Relaxed structures: HfTi5N5

The amount of Zr in HfTi5N5 was varied, by putting it in place of one Ti atom (site 1 of 3) in cells of 33, 22 and 11 atoms. In each cell the atoms and the lattice relaxed.

HfTi5N5 (C2/m), relaxed in r2SCAN+SOC:
{"group": "C2/m", "cell": {"a": 9.589, "b": 4.314, "c": 6.041, "beta": 108.59}, "sites": [["Hf", "2a", 0, 0, 0], ["N", "2b", 0, 0.5, 0], ["N", "4i", 0.1682, 0, 0.8297], ["N", "4i", 0.1685, 0, 0.3398], ["Ti", "2c", 0, 0, 0.5], ["Ti", "4i", 0.1724, 0.5, 0.8397], ["Ti", "4i", 0.1768, 0.5, 0.3338]]}

HfTi5N5 (C2/m), relaxed in HISS+SOC:
{"group": "C2/m", "cell": {"a": 9.496, "b": 4.299, "c": 5.982, "beta": 108.63}, "sites": [["Hf", "2a", 0, 0, 0], ["N", "2b", 0, 0.5, 0], ["N", "4i", 0.168, 0, 0.8281], ["N", "4i", 0.1685, 0, 0.3419], ["Ti", "2c", 0, 0, 0.5], ["Ti", "4i", 0.1735, 0.5, 0.8395], ["Ti", "4i", 0.176, 0.5, 0.3326]]}

HfTi5N5 (C2/m), relaxed in HSE06:
{"group": "C2/m", "cell": {"a": 9.523, "b": 4.313, "c": 6.003, "beta": 108.62}, "sites": [["Hf", "2a", 0, 0, 0], ["N", "2b", 0, 0.5, 0], ["N", "4i", 0.1683, 0, 0.8283], ["N", "4i", 0.1688, 0, 0.3418], ["Ti", "2c", 0, 0, 0.5], ["Ti", "4i", 0.1733, 0.5, 0.84], ["Ti", "4i", 0.1764, 0.5, 0.3328]]}

Zr substituting for Ti (site 1 of 3) in HfTi5N5 (C2/m), 6.67% Zr, relaxed in r2SCAN:
{"group": "P-1", "cell": {"a": 6.815, "b": 7.457, "c": 8.065, "alpha": 72.25, "beta": 89.83, "gamma": 68.63}, "sites": [["Hf", "1g", 0, 0.5, 0.5], ["Hf", "2i", 0.3324, 0.1633, 0.1679], ["N", "1d", 0.5, 0, 0], ["N", "2i", 0.053, 0.1073, 0.1121], ["N", "2i", 0.1092, 0.2198, 0.7237], ["N", "2i", 0.1672, 0.3334, 0.3333], ["N", "2i", 0.2134, 0.4462, 0.9402], ["N", "2i", 0.2805, 0.5585, 0.5538], ["N", "2i", 0.381, 0.7853, 0.7702], ["N", "2i", 0.4449, 0.8853, 0.3909], ["Ti", "2i", 0.0467, 0.6129, 0.1074], ["Ti", "2i", 0.1185, 0.714, 0.7299], ["Ti", "2i", 0.168, 0.8319, 0.3326], ["Ti", "2i", 0.2079, 0.9579, 0.9319], ["Ti", "2i", 0.286, 0.0555, 0.5582], ["Ti", "2i", 0.3772, 0.279, 0.7725], ["Ti", "2i", 0.4571, 0.3769, 0.4024], ["Zr", "1e", 0.5, 0.5, 0]]}

Zr substituting for Ti (site 1 of 3) in HfTi5N5 (C2/m), 6.67% Zr, relaxed in PBEsol:
{"group": "P-1", "cell": {"a": 6.771, "b": 7.412, "c": 8.012, "alpha": 72.27, "beta": 89.85, "gamma": 68.61}, "sites": [["Hf", "1g", 0, 0.5, 0.5], ["Hf", "2i", 0.3324, 0.1636, 0.1677], ["N", "1d", 0.5, 0, 0], ["N", "2i", 0.052, 0.1072, 0.112], ["N", "2i", 0.1091, 0.2191, 0.7239], ["N", "2i", 0.1673, 0.3336, 0.3332], ["N", "2i", 0.2133, 0.4468, 0.9397], ["N", "2i", 0.2813, 0.5588, 0.5541], ["N", "2i", 0.3801, 0.7849, 0.77], ["N", "2i", 0.4447, 0.8848, 0.3912], ["Ti", "2i", 0.0462, 0.6126, 0.1075], ["Ti", "2i", 0.1184, 0.713, 0.7305], ["Ti", "2i", 0.1681, 0.8321, 0.3325], ["Ti", "2i", 0.2084, 0.9585, 0.9316], ["Ti", "2i", 0.2871, 0.0561, 0.5581], ["Ti", "2i", 0.3764, 0.2784, 0.7726], ["Ti", "2i", 0.4567, 0.3763, 0.4027], ["Zr", "1e", 0.5, 0.5, 0]]}

Zr substituting for Ti (site 1 of 3) in HfTi5N5 (C2/m), 6.67% Zr, relaxed in r2SCAN+SOC:
{"group": "P-1", "cell": {"a": 6.812, "b": 7.456, "c": 8.064, "alpha": 72.25, "beta": 89.84, "gamma": 68.65}, "sites": [["Hf", "1g", 0, 0.5, 0.5], ["Hf", "2i", 0.3324, 0.1632, 0.1678], ["N", "1d", 0.5, 0, 0], ["N", "2i", 0.053, 0.1073, 0.1121], ["N", "2i", 0.1092, 0.2199, 0.7236], ["N", "2i", 0.1672, 0.3334, 0.3333], ["N", "2i", 0.2134, 0.4461, 0.9402], ["N", "2i", 0.2805, 0.5585, 0.5538], ["N", "2i", 0.3811, 0.7853, 0.7702], ["N", "2i", 0.4449, 0.8854, 0.3908], ["Ti", "2i", 0.0467, 0.6129, 0.1074], ["Ti", "2i", 0.1184, 0.714, 0.7299], ["Ti", "2i", 0.1682, 0.8317, 0.3324], ["Ti", "2i", 0.208, 0.9579, 0.9318], ["Ti", "2i", 0.286, 0.0554, 0.5582], ["Ti", "2i", 0.3773, 0.2791, 0.7725], ["Ti", "2i", 0.457, 0.3768, 0.4024], ["Zr", "1e", 0.5, 0.5, 0]]}

Zr substituting for Ti (site 1 of 3) in HfTi5N5 (C2/m), 6.67% Zr, relaxed in HSE06:
{"group": "P-1", "cell": {"a": 6.777, "b": 7.425, "c": 8.032, "alpha": 72.21, "beta": 89.96, "gamma": 68.7}, "sites": [["Hf", "1g", 0, 0.5, 0.5], ["Hf", "2i", 0.3328, 0.1634, 0.1677], ["N", "1d", 0.5, 0, 0], ["N", "2i", 0.0521, 0.1067, 0.1122], ["N", "2i", 0.1086, 0.2192, 0.7243], ["N", "2i", 0.1675, 0.3335, 0.3332], ["N", "2i", 0.2129, 0.447, 0.9397], ["N", "2i", 0.2815, 0.5592, 0.5536], ["N", "2i", 0.3795, 0.7852, 0.7696], ["N", "2i", 0.4449, 0.8844, 0.3912], ["Ti", "2i", 0.0453, 0.6137, 0.106], ["Ti", "2i", 0.1178, 0.7136, 0.73], ["Ti", "2i", 0.1682, 0.8317, 0.3323], ["Ti", "2i", 0.2081, 0.9586, 0.9315], ["Ti", "2i", 0.2871, 0.0549, 0.5589], ["Ti", "2i", 0.3753, 0.2802, 0.7713], ["Ti", "2i", 0.4567, 0.3762, 0.4029], ["Zr", "1e", 0.5, 0.5, 0]]}

Zr substituting for Ti (site 1 of 3) in HfTi5N5 (C2/m), 10% Zr, relaxed in r2SCAN:
22
Lattice="4.8602 -2.1469 0.0008 2.9128 2.1503 5.8038 -1.949 -4.2937 5.8" pbc="T T T"
Ti 1.069 -2.158 1.924
N 1.034 0.003 1.932
Zr 3.886 -2.146 2.902
N 1.878 -2.148 3.871
Ti 1.843 0.012 3.879
Ti 0.048 -2.152 4.901
N 4.897 -2.146 4.88
Ti 4.908 0.01 4.88
N 2.912 -4.293 5.802
Hf 2.905 -2.149 5.829
N 2.912 0.003 5.803
Ti 0.915 -4.287 6.702
Ti 5.777 -2.151 6.727
N 5.788 0.004 6.727
N 0.956 -2.146 6.794
Ti 4.013 -4.283 7.743
N 3.88 -2.148 7.773
Ti 1.938 -2.144 8.703
N 4.856 -4.287 9.634
Ti 4.723 -2.152 9.664
N 2.92 -2.142 10.612
Hf 0.971 -2.14 11.577

Zr substituting for Ti (site 1 of 3) in HfTi5N5 (C2/m), 10% Zr, relaxed in PBEsol:
22
Lattice="4.8259 -2.1342 -0.0011 2.89 2.1376 5.7643 -1.9378 -4.2692 5.7629" pbc="T T T"
Ti 1.063 -2.144 1.904
N 1.03 0.003 1.926
Zr 3.857 -2.134 2.881
N 1.859 -2.136 3.837
Ti 1.826 0.011 3.859
N 4.865 -2.133 4.842
Ti 0.045 -2.14 4.877
Ti 4.871 0.009 4.851
N 2.889 -4.268 5.762
Hf 2.883 -2.136 5.788
N 2.89 0.002 5.764
Ti 0.907 -4.262 6.649
Ti 5.734 -2.139 6.676
N 5.74 0.004 6.684
N 0.943 -2.134 6.754
Ti 3.982 -4.26 7.684
N 3.853 -2.136 7.727
Ti 1.921 -2.132 8.645
N 4.814 -4.263 9.562
Ti 4.685 -2.139 9.606
N 2.898 -2.131 10.537
Hf 0.959 -2.128 11.502

Zr substituting for Ti (site 1 of 3) in HfTi5N5 (C2/m), 10% Zr, relaxed in r2SCAN+SOC:
22
Lattice="4.8596 -2.1463 0.0002 2.9117 2.1498 5.8025 -1.9495 -4.2929 5.7993" pbc="T T T"
Ti 1.069 -2.157 1.923
N 1.033 0.003 1.931
Zr 3.885 -2.146 2.901
N 1.878 -2.148 3.87
Ti 1.842 0.012 3.878
Ti 0.047 -2.152 4.9
N 4.896 -2.145 4.879
Ti 4.907 0.01 4.878
N 2.911 -4.292 5.8
Hf 2.904 -2.148 5.828
N 2.911 0.003 5.802
Ti 0.914 -4.286 6.701
Ti 5.776 -2.151 6.725
N 5.787 0.004 6.725
N 0.955 -2.146 6.793
Ti 4.012 -4.283 7.74
N 3.878 -2.148 7.77
Ti 1.937 -2.144 8.701
N 4.855 -4.286 9.633
Ti 4.721 -2.152 9.663
N 2.918 -2.142 10.61
Hf 0.969 -2.139 11.575

Zr substituting for Ti (site 1 of 3) in HfTi5N5 (C2/m), 10% Zr, relaxed in HSE06:
22
Lattice="4.8399 -2.1329 -0.0015 2.8985 2.1375 5.7818 -1.9445 -4.2681 5.7805" pbc="T T T"
Ti 1.069 -2.148 1.912
N 1.032 0.003 1.931
Zr 3.868 -2.132 2.889
N 1.865 -2.135 3.85
Ti 1.828 0.016 3.868
Ti 0.056 -2.14 4.889
N 4.878 -2.132 4.857
Ti 4.9 0.011 4.866
N 2.896 -4.266 5.78
Hf 2.89 -2.134 5.804
N 2.898 0.003 5.781
Ti 0.896 -4.26 6.672
Ti 5.735 -2.138 6.695
N 5.757 0.004 6.704
N 0.945 -2.133 6.774
Ti 3.995 -4.255 7.709
N 3.859 -2.134 7.75
Ti 1.925 -2.131 8.671
N 4.831 -4.261 9.592
Ti 4.695 -2.14 9.632
N 2.906 -2.13 10.569
Hf 0.961 -2.128 11.539

Zr substituting for Ti (site 1 of 3) in HfTi5N5 (C2/m), 20% Zr, relaxed in r2SCAN:
11
Lattice="0 -4.2803 0 4.9175 2.1402 0.0033 -1.9689 0 5.8731" pbc="T T T"
N 0 -2.14 0
Hf 0 0 0
N 2.92 -2.14 0.944
Ti 2.889 0 0.913
Ti 1.111 -2.14 1.95
N 1.035 0 1.955
Zr -0.984 0 2.937
N 1.913 -2.14 3.922
Ti 1.838 0 3.926
N 0.029 0 4.933
Ti 0.06 -2.14 4.963

Zr substituting for Ti (site 1 of 3) in HfTi5N5 (C2/m), 20% Zr, relaxed in PBEsol:
11
Lattice="0 -4.2618 0 4.879 2.1309 0.001 -1.9562 0 5.8279" pbc="T T T"
N 0 -2.131 0
Hf 0 0 0
N 2.892 -2.131 0.938
Ti 2.87 0 0.9
Ti 1.102 -2.131 1.926
N 1.033 0 1.948
Zr -0.978 0 2.914
N 1.89 -2.131 3.881
Ti 1.821 0 3.903
Ti 0.053 -2.131 4.929
N 0.031 0 4.891

Zr substituting for Ti (site 1 of 3) in HfTi5N5 (C2/m), 20% Zr, relaxed in r2SCAN+SOC:
11
Lattice="0 -4.2792 0 4.9174 2.1396 0.0035 -1.9686 0 5.8721" pbc="T T T"
N 0 -2.14 0
Hf 0 0 0
N 2.921 -2.14 0.943
Ti 2.889 0 0.914
Ti 1.111 -2.14 1.949
N 1.035 0 1.954
Zr -0.984 0 2.936
N 1.914 -2.14 3.922
Ti 1.838 0 3.926
N 0.028 0 4.932
Ti 0.06 -2.14 4.962

Zr substituting for Ti (site 1 of 3) in HfTi5N5 (C2/m), 20% Zr, relaxed in HISS+SOC:
11
Lattice="0 -4.2362 0 4.8895 2.1181 0.0044 -1.9564 0 5.8391" pbc="T T T"
N 0 -2.118 0
Hf 0 0 0
N 2.902 -2.118 0.94
Ti 2.852 0 0.906
Ti 1.109 -2.118 1.934
N 1.029 0 1.948
Zr -0.978 0 2.92
N 1.904 -2.118 3.895
Ti 1.824 0 3.909
Ti 0.081 -2.118 4.937
N 0.031 0 4.903

Zr substituting for Ti (site 1 of 3) in HfTi5N5 (C2/m), 20% Zr, relaxed in HSE06:
11
Lattice="0 -4.2554 0 4.8991 2.1277 0.0043 -1.9603 0 5.8511" pbc="T T T"
N 0 -2.128 0
Hf 0 0 0
N 2.906 -2.128 0.944
Ti 2.864 0 0.905
Ti 1.114 -2.128 1.941
N 1.033 0 1.954
Zr -0.98 0 2.926
N 1.905 -2.128 3.902
Ti 1.825 0 3.915
N 0.033 0 4.911
Ti 0.074 -2.128 4.95
